Relaxed structures: CaMn2P2

Films of CaMn2P2 with (11-20) faces were cut to different thicknesses. Each has the bulk's composition, and bare surfaces. Indices refer to the conventional cell of the ordered crystal (P-3m1). The in-plane lattice was held at the bulk's, and all atoms relaxed.

The (11-20) surface of CaMn2P2 (P-3m1), 3.7 Å film, spin-polarized, relaxed in PBEsol (VASP):
10
Lattice="6.6928 0 0 0 6.4597 0 0 0 14.8646" pbc="T T F"
P 4.863 1.111 6.399
P 1.83 5.349 6.399
Ca 0 3.23 6.451
Mn 2.577 0.971 6.677
Mn 4.116 5.489 6.677
Mn 4.116 2.259 8.187
Mn 2.577 4.201 8.187
Ca 0 0 8.413
P 1.83 2.119 8.465
P 4.863 4.341 8.465

The (11-20) surface of CaMn2P2 (P-3m1), 5.6 Å film, spin-polarized, relaxed in PBEsol (VASP):
15
Lattice="6.6928 0 0 0 6.4597 0 0 0 16.7292" pbc="T T F"
Ca 0 3.23 6.403
P 4.81 1.172 6.481
P 1.883 5.288 6.481
Mn 2.575 0.928 6.739
Mn 4.118 5.531 6.739
Ca 0 0 8.365
Mn 4.083 2.156 8.365
P 1.805 2.261 8.365
P 4.888 4.199 8.365
Mn 2.61 4.304 8.365
Mn 2.575 0.928 9.99
Mn 4.118 5.531 9.99
P 4.81 1.172 10.248
P 1.883 5.288 10.248
Ca 0 3.23 10.326

The (11-20) surface of CaMn2P2 (P-3m1), 7.5 Å film, spin-polarized, relaxed in PBEsol (VASP):
20
Lattice="6.6928 0 0 0 6.4597 0 0 0 18.5938" pbc="T T F"
P 4.821 1.166 6.463
Ca 0 3.23 6.463
P 1.872 5.294 6.463
Mn 2.592 0.94 6.711
Mn 4.101 5.52 6.711
Ca 0 0 8.301
P 1.86 2.191 8.408
Mn 4.111 2.167 8.384
Mn 2.582 4.293 8.384
P 4.833 4.269 8.408
P 4.833 1.039 10.186
Mn 2.582 1.063 10.21
P 1.86 5.421 10.186
Mn 4.111 5.397 10.21
Ca 0 3.23 10.293
Mn 4.101 2.29 11.883
Mn 2.592 4.17 11.883
Ca 0 0 12.13
P 1.872 2.064 12.13
P 4.821 4.396 12.13
